Relaxed structures: LaAuOS

In LaAuOS, every Au atom was replaced by Cu or Ag. Each began in the structure of LaAuOS, and the atoms and the lattice relaxed within its symmetry.

LaAuOS (Cmme), relaxed in vdW-DF2 (VASP):
{"group": "Cmme", "cell": {"a": 6.041, "b": 6.042, "c": 9.346}, "sites": [["Au", "4e", 0.25, 0.25, 0], ["La", "4g", 0, 0.25, 0.6295], ["O", "4b", 0.25, 0, 0.5], ["S", "4g", 0, 0.25, 0.2083]]}

LaAuOS (Cmme), relaxed in LDA (Quantum ESPRESSO):
{"group": "Cmme", "cell": {"a": 5.736, "b": 5.747, "c": 8.876}, "sites": [["Au", "4c", 0, 0, 0], ["La", "4g", 0, 0.25, 0.6353], ["O", "4b", 0.25, 0, 0.5], ["S", "4g", 0, 0.25, 0.2086]]}

LaAuOS (Cmme), relaxed in WC (SIESTA):
{"group": "Cmme", "cell": {"a": 5.772, "b": 5.851, "c": 8.944}, "sites": [["Au", "4c", 0, 0, 0], ["La", "4g", 0, 0.25, 0.6354], ["O", "4b", 0.25, 0, 0.5], ["S", "4g", 0, 0.25, 0.211]]}

LaCuOS (Cmme), relaxed in PBEsol (VASP) (doubtful: two programs disagree under PBEsol):
{"group": "Cmme", "cell": {"a": 5.646, "b": 5.668, "c": 8.798}, "sites": [["Cu", "4e", 0.25, 0.25, 0], ["La", "4g", 0, 0.25, 0.6406], ["O", "4b", 0.25, 0, 0.5], ["S", "4g", 0, 0.25, 0.186]]}

LaCuOS (Cmme), relaxed in vdW-DF2 (VASP):
{"group": "Cmme", "cell": {"a": 5.87, "b": 5.915, "c": 9.144}, "sites": [["Cu", "4e", 0.25, 0.25, 0], ["La", "4g", 0, 0.25, 0.6369], ["O", "4b", 0.25, 0, 0.5], ["S", "4g", 0, 0.25, 0.1854]]}

LaCuOS (Cmme), relaxed in LDA (Quantum ESPRESSO):
{"group": "Cmme", "cell": {"a": 5.603, "b": 5.613, "c": 8.686}, "sites": [["Cu", "4e", 0.25, 0.25, 0], ["La", "4g", 0, 0.25, 0.6425], ["O", "4b", 0.25, 0, 0.5], ["S", "4g", 0, 0.25, 0.186]]}

LaAgOS (Cmme), relaxed in r2SCAN (VASP):
{"group": "Cmme", "cell": {"a": 5.774, "b": 5.775, "c": 9.435}, "sites": [["Ag", "4e", 0.25, 0.25, 0], ["La", "4g", 0, 0.25, 0.6297], ["O", "4b", 0.25, 0, 0.5], ["S", "4g", 0, 0.25, 0.2056]]}

LaAgOS (Cmme), relaxed in vdW-DF2 (VASP):
{"group": "Cmme", "cell": {"a": 5.93, "b": 5.942, "c": 9.735}, "sites": [["Ag", "4e", 0.25, 0.25, 0], ["La", "4g", 0, 0.25, 0.6276], ["O", "4b", 0.25, 0, 0.5], ["S", "4g", 0, 0.25, 0.2085]]}

LaAgOS (Cmme), relaxed in LDA (Quantum ESPRESSO):
{"group": "Cmme", "cell": {"a": 5.666, "b": 5.672, "c": 9.156}, "sites": [["Ag", "4c", 0, 0, 0], ["La", "4g", 0, 0.25, 0.6334], ["O", "4b", 0.25, 0, 0.5], ["S", "4g", 0, 0.25, 0.2074]]}

LaAgOS (Cmme), relaxed in WC (SIESTA):
{"group": "Cmme", "cell": {"a": 5.711, "b": 5.756, "c": 9.285}, "sites": [["Ag", "4c", 0, 0, 0], ["La", "4g", 0, 0.25, 0.6328], ["O", "4b", 0.25, 0, 0.5], ["S", "4g", 0, 0.25, 0.2095]]}

LaAgOS (Cmme), held on the lattice of LaAuOS, relaxed in r2SCAN (VASP):
{"group": "Cmme", "cell": {"a": 5.856, "b": 5.868, "c": 9.075}, "sites": [["Ag", "4e", 0.25, 0.25, 0], ["La", "4g", 0, 0.25, 0.63], ["O", "4b", 0.25, 0, 0.5], ["S", "4g", 0, 0.25, 0.2085]]}

LaAgOS (Cmme), held on the lattice of LaAuOS, relaxed in vdW-DF2 (VASP):
{"group": "Cmme", "cell": {"a": 6.039, "b": 6.04, "c": 9.346}, "sites": [["Ag", "4e", 0.25, 0.25, 0], ["La", "4g", 0, 0.25, 0.6277], ["O", "4b", 0.25, 0, 0.5], ["S", "4g", 0, 0.25, 0.2106]]}

LaAgOS (Cmme), held on the lattice of LaAuOS, relaxed in LDA (GPAW):
{"group": "Cmme", "cell": {"a": 5.745, "b": 5.76, "c": 8.887}, "sites": [["Ag", "4c", 0, 0, 0], ["La", "4g", 0, 0.25, 0.6333], ["O", "4b", 0.25, 0, 0.5], ["S", "4g", 0, 0.25, 0.2092]]}
